Trigonal MnPtNi from first principles

This crystal was built from MnFeNi (P3m1; itself made from Fe2Ni by substitution) by replacing Fe by Pt.

The geometry is from PBEsol (VASP, 500 eV cutoff) under symmetry constraints. Values from the machine-learned potential PET-OMat-S follow a separate relaxation.

Computing times, on virtual CPUs of a shared server
Method | k-points | One run
PBEsol (VASP) | 19×19×7 | 1.9 min on 4 CPUs
r2SCAN (VASP) | 19×19×7 | 10 min on 2 CPUs
PET-OMat-S | n/a | under 1 s on 1 CPU
One run is the wall time to compute the 3-atom cell from scratch, at fixed geometry with those k-points, plus any analysis of its bands, orbitals and charges, which differs between methods.

The formation energy's elemental references include antiferromagnetic fcc Mn. The plasma energy is the unscreened one, from the bands' slopes on the Fermi surface, which was sampled on a fine grid of its own, and not on the k-mesh. It is not the plasmon's energy, which is shifted by transitions between bands. Among metals that have been measured, Drude fits to optical data mostly come within 10% of such values for simple and noble metals. They are up to about 40% lower for transition metals and their compounds, and lower still for strongly correlated ones. The mean over directions is a root mean square. Spin-orbit coupling can matter with Pt: in tests on metals with 5d elements, it lowered the plasma energy by 5% typically and 17% at most. Bulk MnPtNi was computed with parallel spins. At its relaxed geometry under PBEsol, the lower of two antiparallel starts ends about 110 meV per magnetic atom lower, so the moment, gap and stability given are not the ground state's.

The crystal is trigonal (P3m1). Its primitive cell in POSCAR format:
MnPtNi
1.0
2.7037 0 0
-1.3519 2.3415 0
0 0 6.1916
Mn Pt Ni
1 1 1
Direct
0.3333 0.6667 0.6814
0.6667 0.3333 0.3338
0 0 0.9848

Property | PBEsol | PET-OMat-S
Formation energy (eV/atom) | 0.003 | −0.077
Spin moment per atom (μB) | 1.44 | n/a
Volume per atom (Å³) | 13.07 | 13.62
Drude plasma energy (mean over directions), in eV | 5.68 | n/a

It has no band gap in PBEsol, and the states at the Fermi level are mainly Mn d, Ni d and Pt d.

At 0 K, PET-OMat-S finds no imaginary vibration in a supercell of 48 atoms.